Relaxed structures: ZnV2O4

One point defect at a time was put into ZnV2O4: V vacancy (4-fold site); V-on-Zn antisite (6-fold site); Zn vacancy (4-fold site). The perfect cell has 28 atoms. Its lattice was held, and the atoms relaxed.

ZnV2O4 (R3m), spin-polarized, relaxed in r2SCAN:
{"group": "R3m", "cell": {"a": 5.883, "c": 14.796}, "sites": [["O", "3a", 0, 0, 0.2408], ["O", "3a", 0, 0, 0.7565], ["O", "9b", 0.0086, 0.5043, 0.7579], ["O", "9b", 0.1799, 0.3598, 0.5805], ["V", "3a", 0, 0, 0.3734], ["V", "9b", 0.0137, 0.5068, 0.5003], ["Zn", "3a", 0, 0, 0.0036], ["Zn", "3a", 0, 0, 0.6196]]}

ZnV2O4 (R3m), spin-polarized, relaxed in PBEsol:
{"group": "R3m", "cell": {"a": 5.84, "c": 14.786}, "sites": [["O", "3a", 0, 0, 0.2433], ["O", "3a", 0, 0, 0.7573], ["O", "9b", 0.0064, 0.5032, 0.7581], ["O", "9b", 0.1794, 0.3587, 0.5788], ["V", "3a", 0, 0, 0.3736], ["V", "9b", 0.0077, 0.5039, 0.5004], ["Zn", "3a", 0, 0, 0.002], ["Zn", "3a", 0, 0, 0.6221]]}

A neutral V vacancy (4-fold site) in ZnV2O4 (R3m), 28-atom cell, spin-polarized, relaxed in r2SCAN:
27
Lattice="-5.8829 0 0 2.9414 -5.0947 0 2.9414 -1.6982 9.8642" pbc="T T T"
Zn -2.944 -1.7 0.632
O -2.944 -3.523 1.321
O -4.523 -0.788 1.321
O -1.365 -0.788 1.321
O -0.003 -3.398 1.578
V -1.497 -4.261 2.438
V 1.492 -4.261 2.438
V -0.003 -1.673 2.438
O 2.939 -5.096 3.586
O -0.003 -5.046 3.64
O -1.43 -2.574 3.64
O 1.425 -2.574 3.64
V -2.944 -1.7 4.314
Zn -0.003 -3.398 4.916
Zn 2.939 -5.096 5.646
O -2.944 -1.7 6.19
O -1.351 -4.177 6.263
O 1.346 -4.177 6.263
O -0.003 -1.841 6.263
V -0.003 -5.064 7.423
V -1.446 -2.565 7.423
V 1.441 -2.565 7.423
O 1.304 -6.04 8.307
O 4.574 -6.04 8.307
O 2.939 -3.208 8.307
O -0.003 -3.398 8.529
Zn -2.944 -1.7 9.811

A neutral V vacancy (4-fold site) in ZnV2O4 (R3m), 28-atom cell, spin-polarized, relaxed in PBEsol:
27
Lattice="-5.8403 0 0 2.9201 -5.0578 0 2.9201 -1.6859 9.8573" pbc="T T T"
Zn -2.923 -1.687 0.673
O -2.923 -3.512 1.3
O -4.502 -0.775 1.3
O -1.343 -0.775 1.3
O -0.003 -3.373 1.684
V -1.53 -4.255 2.463
V 1.525 -4.255 2.463
V -0.003 -1.609 2.463
O -0.003 -5.055 3.621
O -1.459 -2.532 3.621
O 1.454 -2.532 3.621
O 2.918 -5.059 3.65
V -2.923 -1.687 4.324
Zn -0.003 -3.373 4.87
Zn 2.918 -5.059 5.693
O -1.329 -4.139 6.224
O 1.323 -4.139 6.224
O -0.003 -1.842 6.224
O -2.923 -1.687 6.179
V -0.003 -4.995 7.416
V -1.407 -2.562 7.416
V 1.402 -2.562 7.416
O 1.314 -5.985 8.275
O 4.521 -5.985 8.275
O 2.918 -3.208 8.275
O -0.003 -3.373 8.556
Zn -2.923 -1.687 9.758

A neutral V-on-Zn antisite (6-fold site) in ZnV2O4 (R3m), 28-atom cell, spin-polarized, relaxed in r2SCAN:
28
Lattice="-5.8829 0 0 2.9414 -5.0947 0 2.9414 -1.6982 9.8642" pbc="T T T"
Zn -2.941 -1.698 0.606
O -2.941 -3.537 1.233
O -4.534 -0.779 1.233
O -1.349 -0.779 1.233
O 0 -3.396 1.335
V -1.489 -4.256 2.454
V 1.489 -4.256 2.454
V 0 -1.677 2.454
O 2.941 -5.095 3.551
O 0 -5.039 3.602
O -1.422 -2.575 3.602
O 1.422 -2.575 3.602
V -2.941 -1.698 4.324
Zn 0 -3.396 4.931
Zn 2.941 -5.095 5.552
O -1.376 -4.191 6.245
O 1.376 -4.191 6.245
O 0 -1.807 6.245
O -2.941 -1.698 6.267
V 0 -5.072 7.381
V -1.451 -2.559 7.381
V 1.451 -2.559 7.381
O 0 -3.396 8.489
O 1.388 -5.992 8.607
O 4.495 -5.992 8.607
O 2.941 -3.301 8.607
V 2.941 -5.095 9.261
V -2.941 -1.698 9.856

A neutral Zn vacancy (4-fold site) in ZnV2O4 (R3m), 28-atom cell, spin-polarized, relaxed in r2SCAN:
27
Lattice="-5.8829 0 0 2.9414 -5.0947 0 2.9414 -1.6982 9.8642" pbc="T T T"
Zn -2.94 -1.706 0.627
O -2.945 -3.518 1.307
O -0.002 -3.402 1.294
O -4.516 -0.796 1.297
O -1.373 -0.795 1.307
V -1.506 -4.278 2.452
V 1.499 -4.269 2.45
V 0.005 -1.661 2.452
O 2.937 -5.099 3.431
O 0.002 -5.037 3.61
O -1.402 -2.593 3.601
O 1.416 -2.588 3.61
V -2.931 -1.711 4.321
Zn 0.015 -3.412 4.935
O -2.97 -1.688 6.249
O -1.344 -4.186 6.346
O 0.006 -1.848 6.346
O 1.333 -4.173 6.409
V -0.06 -5.031 7.313
V 1.379 -2.537 7.313
V -1.441 -2.571 7.386
O 1.389 -5.982 8.522
O 4.456 -5.976 8.531
O 0.026 -3.418 8.508
O 2.927 -3.316 8.522
V 2.913 -5.085 9.191
Zn 5.863 -6.788 9.846

A neutral Zn vacancy (4-fold site) in ZnV2O4 (R3m), 28-atom cell, spin-polarized, relaxed in PBEsol:
27
Lattice="-5.8403 0 0 2.9201 -5.0578 0 2.9201 -1.6859 9.8573" pbc="T T T"
Zn -2.923 -1.691 0.654
O -0.009 -3.373 1.22
O -2.924 -3.491 1.318
O -4.483 -0.79 1.314
O -1.365 -0.79 1.318
V -1.459 -4.22 2.439
V 1.448 -4.214 2.435
V -0.001 -1.694 2.439
O 2.913 -5.06 3.357
O -0.003 -5.018 3.621
O -1.423 -2.557 3.609
O 1.418 -2.556 3.621
V -2.917 -1.694 4.351
Zn -0.001 -3.378 4.953
O -1.364 -4.157 6.328
O -0.008 -1.808 6.328
O -2.918 -1.694 6.27
O 1.326 -4.144 6.375
V -0.035 -4.995 7.332
V 1.383 -2.54 7.332
V -1.375 -2.585 7.354
O 1.398 -5.937 8.523
O 4.396 -5.916 8.54
O 0.007 -3.383 8.525
O 2.914 -3.31 8.523
V 2.891 -5.047 9.15
Zn 2.911 -1.687 9.854
